Relaxed structures: Mg4PdZn2

In Mg4PdZn2, one Mg atom in 16 (7-fold site) was replaced by Mn, In or Pb. All runs used one cell of 28 atoms, in which the atoms and the lattice relaxed.

Mg4PdZn2 (R-3m), relaxed in r2SCAN+rVV10:
{"group": "R-3m", "cell": {"a": 4.523, "c": 21.64}, "sites": [["Mg", "6c", 0, 0, 0.1268], ["Mg", "6c", 0, 0, 0.3777], ["Pd", "3a", 0, 0, 0], ["Zn", "6c", 0, 0, 0.2537]]}

Mn substituting for Mg (7-fold site) in Mg4PdZn2 (R-3m), 1 in 16, spin-polarized, relaxed in r2SCAN:
{"group": "R3m", "cell": {"a": 9.047, "c": 21.687}, "sites": [["Mg", "3a", 0, 0, 0.3737], ["Mg", "3a", 0, 0, 0.6273], ["Mg", "3a", 0, 0, 0.877], ["Mg", "9b", 0.0001, 0.5, 0.8773], ["Mg", "9b", 0.0009, 0.5005, 0.1225], ["Mg", "9b", 0.1673, 0.3347, 0.9601], ["Mg", "9b", 0.1687, 0.3373, 0.7067], ["Mn", "3a", 0, 0, 0.1223], ["Pd", "3a", 0, 0, 0.5009], ["Pd", "9b", 0.1684, 0.3367, 0.8332], ["Zn", "3a", 0, 0, 0.2439], ["Zn", "3a", 0, 0, 0.7532], ["Zn", "9b", 0.0077, 0.5039, 0.7542], ["Zn", "9b", 0.1667, 0.3335, 0.58]]}

Mn substituting for Mg (7-fold site) in Mg4PdZn2 (R-3m), 1 in 16, spin-polarized, relaxed in PBEsol:
{"group": "R3m", "cell": {"a": 8.996, "c": 21.538}, "sites": [["Mg", "3a", 0, 0, 0.1281], ["Mg", "3a", 0, 0, 0.3777], ["Mg", "3a", 0, 0, 0.8733], ["Mg", "9b", 0.0016, 0.5008, 0.6211], ["Mg", "9b", 0.1668, 0.3337, 0.712], ["Mg", "9b", 0.1677, 0.3353, 0.4606], ["Mg", "9b", 0.1698, 0.3395, 0.2062], ["Mn", "3a", 0, 0, 0.6214], ["Pd", "3a", 0, 0, 0.0013], ["Pd", "9b", 0.1695, 0.339, 0.3331], ["Zn", "3a", 0, 0, 0.2539], ["Zn", "3a", 0, 0, 0.7411], ["Zn", "9b", 0.013, 0.5065, 0.2557], ["Zn", "9b", 0.1669, 0.3337, 0.079]]}

Mn substituting for Mg (7-fold site) in Mg4PdZn2 (R-3m), 1 in 16, spin-polarized, relaxed in r2SCAN+rVV10:
{"group": "R3m", "cell": {"a": 9.014, "c": 21.592}, "sites": [["Mg", "3a", 0, 0, 0.3734], ["Mg", "3a", 0, 0, 0.6275], ["Mg", "3a", 0, 0, 0.8775], ["Mg", "9b", 0, 0.5, 0.8778], ["Mg", "9b", 0.001, 0.5005, 0.1219], ["Mg", "9b", 0.1673, 0.3346, 0.9603], ["Mg", "9b", 0.1687, 0.3374, 0.7065], ["Mn", "3a", 0, 0, 0.1218], ["Pd", "3a", 0, 0, 0.5009], ["Pd", "9b", 0.1684, 0.3368, 0.8332], ["Zn", "3a", 0, 0, 0.2434], ["Zn", "3a", 0, 0, 0.7536], ["Zn", "9b", 0.0079, 0.504, 0.7546], ["Zn", "9b", 0.1667, 0.3335, 0.5796]]}

Mn substituting for Mg (7-fold site) in Mg4PdZn2 (R-3m), 1 in 16, spin-polarized, relaxed in HSE06:
{"group": "R3m", "cell": {"a": 9.135, "c": 21.829}, "sites": [["Mg", "3a", 0, 0, 0.3736], ["Mg", "3a", 0, 0, 0.6269], ["Mg", "3a", 0, 0, 0.8773], ["Mg", "9b", 0.0003, 0.5001, 0.8774], ["Mg", "9b", 0.0005, 0.5003, 0.1224], ["Mg", "9b", 0.167, 0.334, 0.9599], ["Mg", "9b", 0.168, 0.3359, 0.7068], ["Mn", "3a", 0, 0, 0.1223], ["Pd", "3a", 0, 0, 0.5004], ["Pd", "9b", 0.1677, 0.3353, 0.8332], ["Zn", "3a", 0, 0, 0.2449], ["Zn", "3a", 0, 0, 0.7534], ["Zn", "9b", 0, 0.5, 0.2464], ["Zn", "9b", 0.0042, 0.5021, 0.7541]]}

In substituting for Mg (7-fold site) in Mg4PdZn2 (R-3m), 1 in 16, relaxed in r2SCAN:
{"group": "R3m", "cell": {"a": 9.086, "c": 21.855}, "sites": [["In", "3a", 0, 0, 0.6207], ["Mg", "3a", 0, 0, 0.1272], ["Mg", "3a", 0, 0, 0.3772], ["Mg", "3a", 0, 0, 0.8735], ["Mg", "9b", 0.1667, 0.3334, 0.9567], ["Mg", "9b", 0.1667, 0.3334, 0.207], ["Mg", "9b", 0.1669, 0.3338, 0.7099], ["Mg", "9b", 0.1671, 0.3343, 0.4596], ["Pd", "3a", 0, 0, 0.0015], ["Pd", "9b", 0.0041, 0.502, 0.0011], ["Zn", "3a", 0, 0, 0.2538], ["Zn", "3a", 0, 0, 0.7469], ["Zn", "9b", 0.0001, 0.5, 0.7471], ["Zn", "9b", 0.1679, 0.3358, 0.585]]}

In substituting for Mg (7-fold site) in Mg4PdZn2 (R-3m), 1 in 16, relaxed in PBEsol:
{"group": "R3m", "cell": {"a": 9.051, "c": 21.726}, "sites": [["In", "3a", 0, 0, 0.6202], ["Mg", "3a", 0, 0, 0.1276], ["Mg", "3a", 0, 0, 0.3783], ["Mg", "3a", 0, 0, 0.873], ["Mg", "9b", 0.1667, 0.3333, 0.2065], ["Mg", "9b", 0.1667, 0.3333, 0.9557], ["Mg", "9b", 0.1669, 0.3338, 0.7109], ["Mg", "9b", 0.167, 0.3341, 0.4601], ["Pd", "3a", 0, 0, 0.0013], ["Pd", "9b", 0.0038, 0.5019, 0.0009], ["Zn", "3a", 0, 0, 0.2548], ["Zn", "3a", 0, 0, 0.7464], ["Zn", "9b", 0.0001, 0.5, 0.7461], ["Zn", "9b", 0.1678, 0.3356, 0.5859]]}

In substituting for Mg (7-fold site) in Mg4PdZn2 (R-3m), 1 in 16, relaxed in r2SCAN+rVV10:
{"group": "R3m", "cell": {"a": 9.053, "c": 21.765}, "sites": [["In", "3a", 0, 0, 0.1204], ["Mg", "3a", 0, 0, 0.3733], ["Mg", "3a", 0, 0, 0.6274], ["Mg", "3a", 0, 0, 0.8777], ["Mg", "9b", 0.1667, 0.3334, 0.4563], ["Mg", "9b", 0.1667, 0.3335, 0.7068], ["Mg", "9b", 0.1669, 0.3338, 0.2104], ["Mg", "9b", 0.1671, 0.3342, 0.9598], ["Pd", "3a", 0, 0, 0.5014], ["Pd", "9b", 0.0039, 0.502, 0.501], ["Zn", "3a", 0, 0, 0.2466], ["Zn", "3a", 0, 0, 0.7542], ["Zn", "9b", 0, 0.5, 0.2467], ["Zn", "9b", 0.1679, 0.3357, 0.0854]]}

In substituting for Mg (7-fold site) in Mg4PdZn2 (R-3m), 1 in 16, relaxed in HSE06:
{"group": "R3m", "cell": {"a": 9.157, "c": 22.006}, "sites": [["In", "3a", 0, 0, 0.621], ["Mg", "3a", 0, 0, 0.1271], ["Mg", "3a", 0, 0, 0.3771], ["Mg", "3a", 0, 0, 0.8735], ["Mg", "9b", 0.1667, 0.3334, 0.9566], ["Mg", "9b", 0.1668, 0.3335, 0.2071], ["Mg", "9b", 0.1668, 0.3336, 0.7099], ["Mg", "9b", 0.167, 0.334, 0.4596], ["Pd", "3a", 0, 0, 0.0015], ["Pd", "9b", 0.0041, 0.5021, 0.0012], ["Zn", "3a", 0, 0, 0.2539], ["Zn", "3a", 0, 0, 0.7468], ["Zn", "9b", 0, 0.5, 0.7468], ["Zn", "9b", 0.1677, 0.3354, 0.5852]]}

Pb substituting for Mg (7-fold site) in Mg4PdZn2 (R-3m), 1 in 16, relaxed in r2SCAN:
{"group": "R3m", "cell": {"a": 9.134, "c": 21.924}, "sites": [["Mg", "3a", 0, 0, 0.3714], ["Mg", "3a", 0, 0, 0.6262], ["Mg", "3a", 0, 0, 0.8789], ["Mg", "9b", 0.0056, 0.5028, 0.3742], ["Mg", "9b", 0.167, 0.334, 0.9596], ["Mg", "9b", 0.1672, 0.3344, 0.4579], ["Mg", "9b", 0.1676, 0.3351, 0.2096], ["Pb", "3a", 0, 0, 0.1155], ["Pd", "3a", 0, 0, 0.4997], ["Pd", "9b", 0.0104, 0.5052, 0.5029], ["Zn", "3a", 0, 0, 0.2454], ["Zn", "3a", 0, 0, 0.7552], ["Zn", "9b", 0.167, 0.3339, 0.5812], ["Zn", "9b", 0.1734, 0.3468, 0.0838]]}

Pb substituting for Mg (7-fold site) in Mg4PdZn2 (R-3m), 1 in 16, relaxed in PBEsol:
{"group": "R3m", "cell": {"a": 9.101, "c": 21.789}, "sites": [["Mg", "3a", 0, 0, 0.1265], ["Mg", "3a", 0, 0, 0.3802], ["Mg", "3a", 0, 0, 0.8707], ["Mg", "9b", 0.0064, 0.5032, 0.8737], ["Mg", "9b", 0.1668, 0.3337, 0.4601], ["Mg", "9b", 0.1673, 0.3346, 0.957], ["Mg", "9b", 0.1675, 0.335, 0.7105], ["Pb", "3a", 0, 0, 0.6146], ["Pd", "3a", 0, 0, 0.9992], ["Pd", "9b", 0.0099, 0.5049, 0.0028], ["Zn", "3a", 0, 0, 0.2564], ["Zn", "3a", 0, 0, 0.7446], ["Zn", "9b", 0.1669, 0.3339, 0.0804], ["Zn", "9b", 0.1737, 0.3475, 0.5848]]}

Pb substituting for Mg (7-fold site) in Mg4PdZn2 (R-3m), 1 in 16, relaxed in r2SCAN+rVV10:
{"group": "R3m", "cell": {"a": 9.099, "c": 21.831}, "sites": [["Mg", "3a", 0, 0, 0.3712], ["Mg", "3a", 0, 0, 0.6265], ["Mg", "3a", 0, 0, 0.8794], ["Mg", "9b", 0.0056, 0.5028, 0.3739], ["Mg", "9b", 0.167, 0.3339, 0.9598], ["Mg", "9b", 0.1672, 0.3344, 0.4574], ["Mg", "9b", 0.1676, 0.3351, 0.2101], ["Pb", "3a", 0, 0, 0.1152], ["Pd", "3a", 0, 0, 0.4997], ["Pd", "9b", 0.0098, 0.5049, 0.5027], ["Zn", "3a", 0, 0, 0.2451], ["Zn", "3a", 0, 0, 0.7556], ["Zn", "9b", 0.167, 0.3339, 0.5809], ["Zn", "9b", 0.1734, 0.3467, 0.0843]]}

Pb substituting for Mg (7-fold site) in Mg4PdZn2 (R-3m), 1 in 16, relaxed in HSE06:
{"group": "R3m", "cell": {"a": 9.203, "c": 22.092}, "sites": [["Mg", "3a", 0, 0, 0.3713], ["Mg", "3a", 0, 0, 0.6261], ["Mg", "3a", 0, 0, 0.8788], ["Mg", "9b", 0.0053, 0.5026, 0.3743], ["Mg", "9b", 0.1668, 0.3337, 0.9596], ["Mg", "9b", 0.1673, 0.3345, 0.4578], ["Mg", "9b", 0.1675, 0.3349, 0.2095], ["Pb", "3a", 0, 0, 0.116], ["Pd", "3a", 0, 0, 0.4995], ["Pd", "9b", 0.0108, 0.5054, 0.5031], ["Zn", "3a", 0, 0, 0.2451], ["Zn", "3a", 0, 0, 0.7554], ["Zn", "9b", 0.167, 0.334, 0.581], ["Zn", "9b", 0.173, 0.346, 0.084]]}
